Relaxed structures: Cd2Zn6S7Se

One point defect at a time was put into Cd2Zn6S7Se: Zn vacancy (site 3 of 6); Cd vacancy (next to 3 S and 1 Se). The perfect cell has 48 atoms. Its lattice was held, and the atoms relaxed.

Cd2Zn6S7Se (P3m1), relaxed in PBEsol (VASP):
{"group": "P3m1", "cell": {"a": 3.883, "c": 25.654}, "sites": [["Cd", "1a", 0, 0, 0.9948], ["Cd", "1b", "1/3", "2/3", 0.1334], ["S", "1a", 0, 0, 0.4113], ["S", "1b", "1/3", "2/3", 0.036], ["S", "1b", "1/3", "2/3", 0.2926], ["S", "1b", "1/3", "2/3", 0.6489], ["S", "1c", "2/3", "1/3", 0.1741], ["S", "1c", "2/3", "1/3", 0.5301], ["S", "1c", "2/3", "1/3", 0.7681], ["Se", "1a", 0, 0, 0.8931], ["Zn", "1a", 0, 0, 0.5018], ["Zn", "1b", "1/3", "2/3", 0.383], ["Zn", "1b", "1/3", "2/3", 0.7395], ["Zn", "1c", "2/3", "1/3", 0.2643], ["Zn", "1c", "2/3", "1/3", 0.6205], ["Zn", "1c", "2/3", "1/3", 0.8582]]}

A neutral Zn vacancy (site 3 of 6) in Cd2Zn6S7Se (P3m1), 48-atom cell, relaxed in PBEsol (VASP):
{"group": "P31m", "cell": {"a": 6.725, "c": 25.654}, "sites": [["Cd", "1a", 0, 0, 0.8671], ["Cd", "2b", "1/3", "2/3", 0.8674], ["Cd", "3c", 0, 0.333, 0.007], ["S", "1a", 0, 0, 0.3483], ["S", "1a", 0, 0, 0.7067], ["S", "1a", 0, 0, 0.9644], ["S", "2b", "1/3", "2/3", 0.3511], ["S", "2b", "1/3", "2/3", 0.7067], ["S", "2b", "1/3", "2/3", 0.9647], ["S", "3c", 0, 0.3335, 0.5875], ["S", "3c", 0, 0.6637, 0.2343], ["S", "3c", 0, 0.6664, 0.8258], ["S", "3c", 0, 0.667, 0.4686], ["Se", "3c", 0, 0.3316, 0.1085], ["Zn", "1a", 0, 0, 0.6157], ["Zn", "2b", "1/3", "2/3", 0.2592], ["Zn", "2b", "1/3", "2/3", 0.6157], ["Zn", "3c", 0, 0.3332, 0.4961], ["Zn", "3c", 0, 0.6653, 0.1468], ["Zn", "3c", 0, 0.6666, 0.7352], ["Zn", "3c", 0, 0.6741, 0.3764]]}

A neutral Cd vacancy (next to 3 S and 1 Se) in Cd2Zn6S7Se (P3m1), 48-atom cell, spin-polarized, relaxed in PBEsol (VASP):
{"group": "P31m", "cell": {"a": 6.725, "c": 25.654}, "sites": [["Cd", "2b", "1/3", "2/3", 0.9981], ["Cd", "3c", 0, 0.6677, 0.8726], ["S", "1a", 0, 0, 0.5894], ["S", "2b", "1/3", "2/3", 0.5895], ["S", "3c", 0, 0.3332, 0.2296], ["S", "3c", 0, 0.3333, 0.4696], ["S", "3c", 0, 0.3349, 0.8288], ["S", "3c", 0, 0.6666, 0.3498], ["S", "3c", 0, 0.6673, 0.7093], ["S", "3c", 0, 0.7081, 0.9682], ["Se", "1a", 0, 0, 0.0967], ["Se", "2b", "1/3", "2/3", 0.1036], ["Zn", "1a", 0, 0, 0.4984], ["Zn", "2b", "1/3", "2/3", 0.4985], ["Zn", "3c", 0, 0.3198, 0.1388], ["Zn", "3c", 0, 0.3333, 0.3786], ["Zn", "3c", 0, 0.3344, 0.7384], ["Zn", "3c", 0, 0.6668, 0.6184], ["Zn", "3c", 0, 0.6668, 0.2585]]}
